Relaxed structures: KNdO2

Biaxial strain was applied to KNdO2 in the (10-10) plane. Positive strain is tensile. The atoms and the rest of the lattice relaxed, so that the only stress is the imposed one.

KNdO2 (R-3m), +1% biaxial strain in the (10-10) plane, spin-polarized, relaxed in PBEsol (VASP):
{"group": "C2/m", "cell": {"a": 6.134, "b": 3.593, "c": 6.556, "beta": 108.22}, "sites": [["K", "2a", 0, 0, 0], ["Nd", "2d", 0, 0.5, 0.5], ["O", "4i", 0.2289, 0, 0.6883]]}

KNdO2 (R-3m), +1% biaxial strain in the (10-10) plane, spin-polarized, relaxed in r2SCAN (VASP):
{"group": "C2/m", "cell": {"a": 6.225, "b": 3.647, "c": 6.593, "beta": 108.42}, "sites": [["K", "2a", 0, 0, 0], ["Nd", "2d", 0, 0.5, 0.5], ["O", "4i", 0.2294, 0, 0.6888]]}

KNdO2 (R-3m), +1.5% biaxial strain in the (10-10) plane, spin-polarized, relaxed in PBEsol (VASP):
{"group": "C2/m", "cell": {"a": 6.114, "b": 3.611, "c": 6.583, "beta": 108.08}, "sites": [["K", "2a", 0, 0, 0], ["Nd", "2d", 0, 0.5, 0.5], ["O", "4i", 0.2284, 0, 0.6878]]}

KNdO2 (R-3m), +1.5% biaxial strain in the (10-10) plane, other dimensions held, spin-polarized, relaxed in PBEsol (VASP):
{"group": "C2/m", "cell": {"a": 6.161, "b": 3.611, "c": 6.586, "beta": 108.17}, "sites": [["K", "2a", 0, 0, 0], ["Nd", "2d", 0, 0.5, 0.5], ["O", "4i", 0.2285, 0, 0.6869]]}

KNdO2 (R-3m), +1.5% biaxial strain in the (10-10) plane, other dimensions held, spin-polarized, relaxed in r2SCAN (VASP):
{"group": "C2/m", "cell": {"a": 6.255, "b": 3.666, "c": 6.623, "beta": 108.35}, "sites": [["K", "2a", 0, 0, 0], ["Nd", "2d", 0, 0.5, 0.5], ["O", "4i", 0.2288, 0, 0.6874]]}
